Relaxed structures: ErTaO2S2

In ErTaO2S2, every Er atom was replaced by Sc, Y or La. Each began in the structure of ErTaO2S2, and the atoms and the lattice relaxed within its symmetry.

LaTaO2S2 (R-3m), unstable to distortion according to a learned potential, relaxed in PBEsol (VASP):
{"group": "R-3m", "cell": {"a": 4.45, "c": 16.366}, "sites": [["La", "3b", 0, 0, 0.5], ["O", "6c", 0, 0, 0.1192], ["S", "6c", 0, 0, 0.3204], ["Ta", "3a", 0, 0, 0]]}

LaTaO2S2 (R-3m), held on the lattice of ErTaO2S2, relaxed in PBEsol (VASP):
{"group": "R-3m", "cell": {"a": 4.41, "c": 16.051}, "sites": [["La", "3b", 0, 0, 0.5], ["O", "6c", 0, 0, 0.1211], ["S", "6c", 0, 0, 0.3171], ["Ta", "3a", 0, 0, 0]]}
